Relaxed structures: W2TiVO8

Shear strain was applied to W2TiVO8 between [010] and [001]. The strain is the decrease of the right angle between them, in hundredths of a radian. Indices refer to the conventional cell of the ordered crystal (Pmmm). Only the atoms relaxed in the strained cells.

W2TiVO8 (Pmmm), relaxed in r2SCAN (VASP) (doubtful):
{"group": "Pmmm", "cell": {"a": 2.806, "b": 6.642, "c": 6.833}, "sites": [["O", "2m", 0, 0.2943, 0], ["O", "2n", 0, 0.208, 0.5], ["O", "2s", 0.5, 0, 0.2131], ["O", "2t", 0.5, 0.5, 0.2892], ["Ti", "1f", 0.5, 0.5, 0], ["V", "1d", 0.5, 0, 0.5], ["W", "1a", 0, 0, 0], ["W", "1g", 0, 0.5, 0.5]]}

W2TiVO8 (Pmmm), +1.8% shear strain between [010] and [001], relaxed in PBE (VASP) (doubtful):
{"group": "P2/m", "cell": {"a": 6.669, "b": 2.869, "c": 6.893, "beta": 91.03}, "sites": [["O", "2m", 0.2061, 0, 0.5024], ["O", "2m", 0.2957, 0, 0.9973], ["O", "2n", 0.0029, 0.5, 0.2108], ["O", "2n", 0.4966, 0.5, 0.2913], ["Ti", "1e", 0.5, 0.5, 0], ["V", "1f", 0, 0.5, 0.5], ["W", "1a", 0, 0, 0], ["W", "1g", 0.5, 0, 0.5]]}

W2TiVO8 (Pmmm), +1.8% shear strain between [010] and [001], relaxed in r2SCAN (VASP) (doubtful):
{"group": "P2/m", "cell": {"a": 6.616, "b": 2.865, "c": 6.826, "beta": 91.03}, "sites": [["O", "2m", 0.2067, 0, 0.5029], ["O", "2m", 0.296, 0, 0.9967], ["O", "2n", 0.0034, 0.5, 0.2108], ["O", "2n", 0.4961, 0.5, 0.2912], ["Ti", "1e", 0.5, 0.5, 0], ["V", "1f", 0, 0.5, 0.5], ["W", "1a", 0, 0, 0], ["W", "1g", 0.5, 0, 0.5]]}

W2TiVO8 (Pmmm), +3.6% shear strain between [010] and [001], relaxed in PBE (VASP) (doubtful):
{"group": "P2/m", "cell": {"a": 6.67, "b": 2.869, "c": 6.894, "beta": 92.06}, "sites": [["O", "2m", 0.2062, 0, 0.5048], ["O", "2m", 0.2956, 0, 0.9947], ["O", "2n", 0.0057, 0.5, 0.2109], ["O", "2n", 0.4934, 0.5, 0.2912], ["Ti", "1e", 0.5, 0.5, 0], ["V", "1f", 0, 0.5, 0.5], ["W", "1a", 0, 0, 0], ["W", "1g", 0.5, 0, 0.5]]}

W2TiVO8 (Pmmm), +3.6% shear strain between [010] and [001], relaxed in r2SCAN (VASP) (doubtful):
{"group": "P2/m", "cell": {"a": 6.617, "b": 2.865, "c": 6.826, "beta": 92.06}, "sites": [["O", "2m", 0.2069, 0, 0.5055], ["O", "2m", 0.2959, 0, 0.9938], ["O", "2n", 0.0066, 0.5, 0.2109], ["O", "2n", 0.4926, 0.5, 0.2911], ["Ti", "1e", 0.5, 0.5, 0], ["V", "1f", 0, 0.5, 0.5], ["W", "1a", 0, 0, 0], ["W", "1g", 0.5, 0, 0.5]]}

W2TiVO8 (Pmmm), +5.4% shear strain between [010] and [001], relaxed in PBE (VASP) (doubtful):
{"group": "P2/m", "cell": {"a": 6.671, "b": 2.869, "c": 6.896, "beta": 93.09}, "sites": [["O", "2m", 0.2064, 0, 0.5071], ["O", "2m", 0.2954, 0, 0.9922], ["O", "2n", 0.0086, 0.5, 0.211], ["O", "2n", 0.4903, 0.5, 0.2911], ["Ti", "1e", 0.5, 0.5, 0], ["V", "1f", 0, 0.5, 0.5], ["W", "1a", 0, 0, 0], ["W", "1g", 0.5, 0, 0.5]]}

W2TiVO8 (Pmmm), +5.4% shear strain between [010] and [001], relaxed in r2SCAN (VASP) (doubtful):
{"group": "P2/m", "cell": {"a": 6.618, "b": 2.865, "c": 6.828, "beta": 93.09}, "sites": [["O", "2m", 0.207, 0, 0.5078], ["O", "2m", 0.2957, 0, 0.9912], ["O", "2n", 0.0093, 0.5, 0.211], ["O", "2n", 0.4893, 0.5, 0.291], ["Ti", "1e", 0.5, 0.5, 0], ["V", "1f", 0, 0.5, 0.5], ["W", "1a", 0, 0, 0], ["W", "1g", 0.5, 0, 0.5]]}
